Relaxed structures: Ga6P2AsSb3

One point defect at a time was put into Ga6P2AsSb3: P vacancy (site 2 of 2); Ga vacancy (site 3 of 6); Ga interstitial. The perfect cell has 24 atoms. Its lattice was held, and the atoms relaxed.

Ga6P2AsSb3 (P1), relaxed in r2SCAN:
24
Lattice="-0.0009 -4.1044 6.776 0.0009 -4.1044 -6.776 10.6571 2.0522 -0.0015" pbc="T T T"
Sb 2.399 -4.105 -5.929
Ga 6.047 -2.052 -3.54
Ga 2.196 -4.104 -3.292
Ga 9.506 -4.104 -3.257
P 1.123 -6.156 -2.544
Sb 4.757 -4.104 -2.54
P 1.123 -2.052 -2.544
As 8.305 -2.051 -2.523
Ga 1.172 -6.157 -0.178
Ga 1.172 -2.053 -0.178
Ga 8.133 -6.158 -0.051
Ga 8.133 -2.054 -0.051
Ga 4.918 -4.104 0.11
Ga 4.918 0 0.11
P 5.961 -6.156 0.849
Sb 2.398 -4.105 0.847
P 5.961 -2.052 0.849
Sb 9.429 -4.106 0.868
Sb 9.429 -0.002 0.868
Ga 6.046 -2.052 3.236
Ga 2.195 -4.104 3.484
Ga 9.505 -4.104 3.519
Sb 4.756 -4.104 4.236
As 8.304 -2.051 4.253

Ga6P2AsSb3 (P1), relaxed in PBEsol:
24
Lattice="-0.001 -4.0927 6.7508 0.001 -4.0927 -6.7508 10.6251 2.0463 -0.0016" pbc="T T T"
Sb 2.391 -4.093 -5.904
Ga 6.032 -2.045 -3.531
Ga 2.19 -4.092 -3.271
Ga 9.485 -4.091 -3.238
P 1.126 -6.138 -2.539
Sb 4.743 -4.092 -2.532
P 1.126 -2.046 -2.539
As 8.281 -2.045 -2.516
Ga 1.166 -6.14 -0.182
Ga 1.166 -2.047 -0.182
Ga 8.1 -6.142 -0.054
Ga 8.1 -2.049 -0.054
Ga 4.9 -4.092 0.109
Ga 4.9 0 0.109
P 5.938 -6.139 0.843
Sb 2.39 -4.093 0.847
P 5.938 -2.046 0.843
Sb 9.403 -4.096 0.869
Sb 9.403 -0.003 0.869
Ga 6.031 -2.045 3.22
Ga 2.189 -4.092 3.48
Ga 9.484 -4.091 3.513
Sb 4.742 -4.092 4.219
As 8.28 -2.045 4.235

A neutral P vacancy (site 2 of 2) in Ga6P2AsSb3 (P1), 24-atom cell, relaxed in r2SCAN:
23
Lattice="-0.0009 -4.1044 6.776 0.0009 -4.1044 -6.776 10.6571 2.0522 -0.0015" pbc="T T T"
Ga 6.061 -2.081 -3.519
Ga 2.056 -4.054 -3.331
Ga 9.508 -4.145 -3.23
Ga 9.79 -0.085 -2.921
Sb 4.726 -4.134 -2.568
P 1.098 -6.113 -2.481
As 8.325 -2.104 -2.44
Ga 0.958 -2.038 -0.8
Ga 1.181 -6.209 -0.111
Ga 8.13 -6.139 0.035
Ga 8.148 -2.113 0.04
Ga 4.886 -4.096 0.089
Ga 4.862 -0.013 0.138
Sb 2.293 -3.965 0.659
Sb 2.287 -0.19 0.734
P 5.92 -6.155 0.869
P 5.956 -2.069 0.873
Sb 9.469 -0.02 0.878
Sb 9.498 -4.132 1.096
Ga 2.327 -3.707 3.297
Ga 6.118 -2.064 3.262
Sb 4.783 -4.106 4.244
As 8.378 -2.097 4.338

A neutral P vacancy (site 2 of 2) in Ga6P2AsSb3 (P1), 24-atom cell, relaxed in PBEsol:
23
Lattice="-0.001 -4.0927 6.7508 0.001 -4.0927 -6.7508 10.6251 2.0463 -0.0016" pbc="T T T"
Ga 6.034 -2.052 -3.485
Ga 2.075 -4.085 -3.252
Ga 9.508 -4.097 -3.254
Ga 9.696 -0.018 -2.968
P 1.104 -6.121 -2.456
Sb 4.719 -4.116 -2.522
As 8.307 -2.074 -2.452
Ga 1.064 -2.016 -1.054
Ga 1.215 -6.155 -0.102
Ga 8.106 -6.128 0.024
Ga 8.145 -2.069 0.027
Ga 4.85 -4.086 0.135
Ga 4.842 -0.014 0.152
Sb 2.259 -3.887 0.729
Sb 2.266 -0.215 0.768
Sb 9.583 -0.001 0.798
P 5.908 -6.142 0.881
P 5.955 -2.057 0.872
Sb 9.491 -4.111 1.07
Ga 6.064 -2.066 3.248
Ga 2.136 -3.978 3.451
Sb 4.721 -4.093 4.242
As 8.329 -2.04 4.298

A neutral Ga vacancy (site 3 of 6) in Ga6P2AsSb3 (P1), 24-atom cell, relaxed in r2SCAN:
23
Lattice="-0.0009 -4.1044 6.776 0.0009 -4.1044 -6.776 10.6571 2.0522 -0.0015" pbc="T T T"
Sb 2.415 -4.125 -5.915
Ga 2.263 -4.09 -3.243
Ga 9.493 -4.027 -3.191
Sb 4.866 -3.797 -2.615
P 1.166 -6.149 -2.526
P 1.112 -2.061 -2.547
As 8.15 -2.055 -2.531
Ga 1.172 -6.162 -0.167
Ga 1.136 -2.057 -0.188
Ga 8.041 -6.157 -0.077
Ga 8.14 -2.055 -0.092
Ga 4.939 -4.103 0.047
Ga 4.948 0 0.046
P 5.893 -6.155 0.817
Sb 2.408 -4.091 0.864
Sb 9.432 -4.129 0.904
P 5.97 -2.052 0.872
Sb 9.422 0.023 0.915
Ga 5.999 -2.045 3.271
Ga 2.247 -4.12 3.53
Ga 9.458 -4.174 3.571
Sb 4.859 -4.408 4.161
As 8.31 -2.048 4.243

A neutral Ga vacancy (site 3 of 6) in Ga6P2AsSb3 (P1), 24-atom cell, relaxed in PBEsol:
23
Lattice="-0.001 -4.0927 6.7508 0.001 -4.0927 -6.7508 10.6251 2.0463 -0.0016" pbc="T T T"
Sb 2.416 -4.117 -5.894
Ga 2.277 -4.077 -3.224
Ga 9.46 -4.007 -3.168
Sb 4.888 -3.741 -2.629
As 8.05 -2.049 -2.557
P 1.169 -6.129 -2.521
P 1.106 -2.061 -2.547
Ga 1.173 -6.144 -0.166
Ga 1.132 -2.053 -0.193
Ga 8.001 -6.138 -0.06
Ga 8.105 -2.046 -0.111
Ga 4.934 -4.096 0.035
Ga 4.946 0.007 0.034
P 5.866 -6.137 0.881
Sb 2.41 -4.078 0.864
Sb 9.402 -4.11 0.901
P 5.946 -2.046 0.868
Sb 9.392 0.018 0.915
Ga 5.975 -2.04 3.263
Ga 2.252 -4.113 3.527
Ga 9.417 -4.17 3.566
Sb 4.876 -4.438 4.123
As 8.28 -2.04 4.237

A neutral Ga interstitial in Ga6P2AsSb3 (P1), 24-atom cell, relaxed in r2SCAN:
25
Lattice="-0.0009 -4.1044 6.776 0.0009 -4.1044 -6.776 10.6571 2.0522 -0.0015" pbc="T T T"
Ga 3.636 -2.057 -4.533
Ga 6.196 -2.046 -3.46
Ga 2.132 -4.195 -3.268
Ga 9.49 -4.118 -3.243
Sb 4.767 -4.118 -2.551
P 1.144 -2.04 -2.642
P 1.064 -6.169 -2.48
As 8.408 -2.044 -2.467
Ga 1.065 -2.048 -0.298
Ga 1.141 -6.174 -0.129
Ga 8.097 -6.154 -0.063
Ga 8.145 -2.057 -0.018
Ga 4.951 -4.068 0.11
Ga 4.961 -0.037 0.112
Sb 2.364 -4.033 0.796
P 5.967 -2.054 0.835
Sb 2.38 -0.084 0.814
P 5.922 -6.154 0.889
Sb 9.394 -4.123 0.891
Sb 9.391 0.016 0.886
Ga 6.06 -2.049 3.202
Ga 9.513 -4.083 3.519
Ga 2.143 -4.013 3.488
Sb 4.763 -4.082 4.228
As 8.291 -2.052 4.248

A neutral Ga interstitial in Ga6P2AsSb3 (P1), 24-atom cell, relaxed in PBEsol:
25
Lattice="-0.001 -4.0927 6.7508 0.001 -4.0927 -6.7508 10.6251 2.0463 -0.0016" pbc="T T T"
Ga 3.58 -2.05 -4.483
Ga 6.178 -2.04 -3.454
Ga 2.119 -4.207 -3.249
Ga 9.466 -4.104 -3.229
P 1.17 -2.034 -2.673
Sb 4.75 -4.11 -2.546
As 8.391 -2.036 -2.458
P 1.058 -6.149 -2.445
Ga 1.052 -2.041 -0.336
Ga 1.155 -6.155 -0.098
Ga 8.066 -6.135 -0.07
Ga 8.129 -2.055 -0.016
Ga 4.924 -4.061 0.11
Ga 4.934 -0.031 0.118
Sb 2.355 -3.998 0.796
P 5.953 -2.05 0.823
Sb 2.371 -0.107 0.815
P 5.902 -6.134 0.881
Sb 9.371 -4.12 0.89
Sb 9.368 0.022 0.879
Ga 6.046 -2.046 3.182
Ga 9.497 -4.074 3.506
Ga 2.137 -3.974 3.487
Sb 4.749 -4.069 4.212
As 8.271 -2.048 4.225
